Relaxed structures from a DFT study of K on In's site in In2O3 (Ia-3)

They can include metastable forms and reference structures, such as a clean host or a free molecule. Learned potentials proposed many of the starting structures, and made any amorphous part.

A periodic cell (In31KO48, charge +4), relaxed in DD-RSH-CAM:
80
Lattice="0 0 -10.1568 0 10.1568 0 10.1568 0 0" pbc="T T T"
In 2.601 2.855 -10.116
In 7.573 7.227 -10.124
In 2.85 7.765 -10.064
O 1.816 9.902 -10.1
O 6.427 3.717 -9.277
O 3.804 1.372 -9.191
O 1.412 6.6 -9.142
O 7.832 1.323 -8.891
O 1.248 10.105 -8.851
O 0.925 3.587 -8.833
O 3.686 4.133 -8.755
O 8.802 5.88 -8.806
O 5.995 6.456 -8.827
O 8.556 8.547 -8.826
O 4.086 8.776 -8.758
O 6.45 0.949 -8.597
In 5.064 2.617 -7.963
In 9.961 7.395 -7.84
In 7.259 5.031 -7.657
In 2.959 0.094 -7.551
In 2.213 5.074 -7.595
In 8.025 9.943 -7.421
In 0.086 2.558 -7.192
In 5.094 7.578 -7.247
O 8.83 4.064 -6.555
O 6.065 3.676 -6.474
O 3.731 6.059 -6.5
O 6.41 9.119 -6.451
O 1.378 0.945 -6.369
O 4.141 1.46 -6.436
O 0.981 6.45 -6.415
O 8.845 1.304 -6.154
O 9.272 8.646 -6.221
O 1.463 3.726 -6.067
O 6.517 6.394 -6.069
O 3.632 8.822 -6.029
In 7.613 2.853 -5.176
In 5.11 0.001 -5.132
In 2.588 2.211 -5.088
In 0.005 5.034 -5.133
In 5.084 5.071 -5.117
In 2.579 7.243 -5.056
In 7.577 7.916 -5.029
In 0.033 10.154 -4.966
O 6.51 1.346 -4.209
O 3.671 3.73 -4.143
O 8.705 6.373 -4.123
O 9.153 3.673 -3.877
O 1.447 8.739 -3.864
O 3.829 0.984 -3.727
O 6.404 4.076 -3.719
O 1.345 5.967 -3.687
O 4.118 6.462 -3.744
O 6.063 8.745 -3.739
O 1.079 1.401 -3.615
O 8.853 9.167 -3.572
In 5.084 2.559 -2.958
In 10.107 7.478 -3.034
In 7.881 5.093 -2.674
In 2.424 10.153 -2.671
In 7.226 0.047 -2.629
In 2.896 4.997 -2.585
In 10.093 2.657 -2.364
In 5.143 7.569 -2.26
O 8.624 1.366 -1.768
O 3.702 9.015 -1.454
O 5.938 1.392 -1.398
O 4.105 3.62 -1.375
O 1.366 3.917 -1.402
O 6.486 6.076 -1.45
O 9.427 6.807 -1.225
O 8.751 3.99 -1.117
O 3.7 6.309 -1.028
O 6.522 8.844 -0.965
O 1.682 0.867 -0.79
K 9.588 9.658 -0.548
In 7.48 2.489 -0.428
In 0.045 5.115 -0.053
In 5.084 10.138 -0.052
In 5.078 5.045 -0.04

A periodic cell (In31KO48, charge +4), relaxed in HSE06:
80
Lattice="0 0 -10.1568 0 10.1568 0 10.1568 0 0" pbc="T T T"
In 2.598 2.839 -10.121
In 7.573 7.22 -10.119
In 2.831 7.77 -10.066
O 1.772 9.901 -10.096
O 6.439 3.717 -9.276
O 3.8 1.349 -9.193
O 1.407 6.601 -9.141
O 7.855 1.309 -8.925
O 0.923 3.574 -8.848
O 3.688 4.124 -8.756
O 8.81 5.876 -8.799
O 5.987 6.459 -8.831
O 8.549 8.549 -8.822
O 4.08 8.77 -8.756
O 1.203 10.119 -8.844
O 6.46 0.935 -8.607
In 5.077 2.6 -7.97
In 9.962 7.407 -7.834
In 7.26 5.03 -7.658
In 2.216 5.072 -7.603
In 2.946 0.084 -7.549
In 8.037 9.956 -7.419
In 0.082 2.551 -7.206
In 5.094 7.579 -7.249
O 8.834 4.068 -6.563
O 6.065 3.668 -6.47
O 3.737 6.059 -6.506
O 6.406 9.123 -6.464
O 1.364 0.939 -6.373
O 4.142 1.457 -6.438
O 0.99 6.463 -6.412
O 9.288 8.648 -6.208
O 8.837 1.31 -6.146
O 1.469 3.728 -6.072
O 6.532 6.392 -6.068
O 3.62 8.823 -6.027
In 7.617 2.859 -5.173
In 5.109 0 -5.135
In 2.587 2.214 -5.091
In 0.009 5.037 -5.139
In 5.089 5.075 -5.119
In 2.578 7.245 -5.053
In 0.032 0.002 -4.953
In 7.584 7.918 -5.028
O 6.521 1.343 -4.214
O 3.671 3.734 -4.15
O 8.716 6.378 -4.128
O 9.162 3.672 -3.877
O 1.456 8.742 -3.86
O 3.832 0.984 -3.725
O 6.409 4.085 -3.711
O 1.347 5.963 -3.678
O 4.122 6.466 -3.745
O 6.057 8.739 -3.745
O 1.086 1.411 -3.615
O 8.86 9.171 -3.55
In 5.088 2.561 -2.962
In 10.123 7.485 -3.018
In 2.424 0.004 -2.658
In 7.896 5.105 -2.671
In 7.222 0.045 -2.629
In 2.897 4.994 -2.586
In 10.106 2.658 -2.357
In 5.139 7.568 -2.256
O 8.626 1.368 -1.778
O 5.926 1.385 -1.399
O 4.107 3.608 -1.372
O 1.373 3.926 -1.404
O 6.482 6.068 -1.447
O 3.699 9.021 -1.445
O 9.431 6.815 -1.212
O 8.76 3.998 -1.108
O 3.685 6.307 -1.029
O 6.533 8.84 -0.965
O 1.642 0.879 -0.789
K 9.557 9.654 -0.555
In 7.471 2.497 -0.447
In 0.059 5.119 -0.051
In 5.075 5.04 -0.042
In 5.093 10.126 -0.04

A periodic cell (In31KO48, charge +4), relaxed in DD-RSH-CAM:
80
Lattice="0 0 -10.1568 0 10.1568 0 10.1568 0 0" pbc="T T T"
In 5.096 0.004 -10.143
O 1.416 0.161 -10.112
In 2.609 2.945 -10.092
In 7.492 7.192 -10.098
In 2.818 7.752 -10.058
O 6.476 3.709 -9.24
O 1.306 6.725 -9.187
O 3.763 1.358 -9.149
O 1.051 0.69 -8.921
O 9.863 1.097 -8.867
O 8.535 8.547 -8.899
O 6.646 1.003 -8.833
O 0.99 3.76 -8.81
O 8.747 5.876 -8.807
O 5.941 6.458 -8.803
O 3.74 4.13 -8.719
O 3.991 8.796 -8.72
In 5.155 2.545 -7.976
In 9.882 7.367 -7.815
In 7.234 5.027 -7.623
In 2.218 5.057 -7.57
In 7.974 10.051 -7.591
In 3.032 0.108 -7.472
In 0.065 2.553 -7.25
In 5.071 7.581 -7.22
O 8.825 4.05 -6.551
O 3.713 6.054 -6.472
O 6.403 9.155 -6.506
O 1.424 0.881 -6.376
O 4.203 1.465 -6.407
O 6.071 3.661 -6.45
O 0.954 6.42 -6.426
O 9.222 8.683 -6.291
O 8.793 1.311 -6.175
O 1.444 3.669 -6.065
O 6.487 6.404 -6.066
O 3.647 8.807 -5.99
In 2.575 2.2 -5.07
In 7.62 2.854 -5.14
In 10.149 4.976 -5.126
In 5.089 5.063 -5.088
In 7.573 7.934 -5.074
In 5.134 10.155 -5.109
In 2.561 7.227 -5.047
In 10.138 10.149 -5.014
O 6.509 1.347 -4.18
O 8.667 6.326 -4.186
O 3.666 3.721 -4.127
O 1.409 8.715 -3.874
O 9.158 3.636 -3.809
O 3.808 0.981 -3.729
O 6.414 4.086 -3.693
O 1.341 5.942 -3.719
O 4.097 6.456 -3.723
O 6.04 8.727 -3.741
O 1.017 1.374 -3.637
O 8.818 9.137 -3.596
In 10.072 7.415 -3.117
In 5.084 2.567 -2.94
In 2.38 0.003 -2.698
In 7.18 0.033 -2.628
In 2.875 4.991 -2.574
In 7.921 5.063 -2.594
In 10.056 2.575 -2.266
In 5.108 7.556 -2.24
O 8.593 1.235 -1.65
O 5.89 1.366 -1.41
O 4.098 3.631 -1.357
O 1.341 3.961 -1.411
O 6.456 6.04 -1.426
O 9.299 6.637 -1.359
O 3.554 9.058 -1.382
O 8.709 3.837 -1.022
O 3.706 6.315 -1.008
O 6.421 8.797 -0.961
O 1.611 1.157 -0.908
K 9.528 9.348 -0.788
In 7.454 2.278 -0.249
In 10.152 5.088 -0.057
In 5.095 5.017 -0.03

A periodic cell (In31KO48, charge +1, atomic moments summing to 0.8 μB), relaxed in r2SCAN:
80
Lattice="0 0 -10.1568 0 10.1568 0 10.1568 0 0" pbc="T T T"
In 7.549 2.258 -10.071
In 10.137 5.005 -10.132
In 5.135 5.096 -10.147
In 7.627 7.329 -10.126
In 2.751 7.788 -9.888
K 0.545 0.474 -9.595
O 3.585 1.312 -9.191
O 6.474 3.774 -9.165
O 1.428 6.288 -9.22
O 8.699 8.798 -9.109
O 0.983 3.55 -8.83
O 8.811 5.978 -8.767
O 6.063 6.507 -8.796
O 4.288 8.749 -8.761
O 6.312 0.961 -8.726
O 3.759 4.123 -8.72
O 8.885 1.672 -8.646
O 1.6 8.815 -8.488
In 10.12 7.584 -7.976
In 5.05 2.535 -7.946
In 7.936 0.012 -7.643
In 2.184 5.047 -7.605
In 7.27 5.068 -7.607
In 2.952 10.104 -7.555
In 10.11 2.573 -7.217
In 5.107 7.588 -7.219
O 1.325 0.944 -6.585
O 8.793 4.138 -6.463
O 3.723 6.039 -6.494
O 6.428 9.186 -6.491
O 4.113 1.409 -6.407
O 6.035 3.63 -6.41
O 0.952 6.487 -6.414
O 9.211 8.71 -6.407
O 8.726 1.32 -5.99
O 1.419 3.734 -6.044
O 6.494 6.385 -6.033
O 3.653 8.796 -5.957
In 2.555 2.193 -5.125
In 7.619 2.872 -5.077
In 5.064 5.051 -5.082
In 10.147 5.088 -5.087
In 2.51 7.261 -5.067
In 7.605 7.933 -5.13
In 10.153 10.131 -5.118
In 5.109 10.152 -5.087
O 6.52 1.328 -4.097
O 3.646 3.717 -4.108
O 8.676 6.376 -4.118
O 0.98 1.407 -3.864
O 1.387 8.781 -3.886
O 5.987 8.681 -3.752
O 3.818 0.969 -3.659
O 9.216 3.655 -3.739
O 6.432 4.1 -3.655
O 1.324 6.052 -3.658
O 4.098 6.48 -3.729
O 8.733 9.148 -3.749
In 10.036 7.57 -2.954
In 5.114 2.546 -2.884
In 2.267 0.091 -2.587
In 2.908 5.086 -2.557
In 7.205 10.067 -2.606
In 7.971 5.044 -2.529
In 0.208 2.65 -2.301
In 5.059 7.59 -2.196
O 9.196 0.563 -1.671
O 9.997 9.682 -1.613
O 6.212 1.412 -1.359
O 4.201 3.681 -1.351
O 1.371 4.242 -1.412
O 6.492 6.067 -1.409
O 1.714 1.583 -1.274
O 9.257 6.535 -1.323
O 3.521 9.101 -1.324
O 8.783 3.574 -1.042
O 3.715 6.395 -0.954
O 6.427 8.825 -0.996
In 5.047 0.023 -0.009
In 2.621 2.963 -0.016
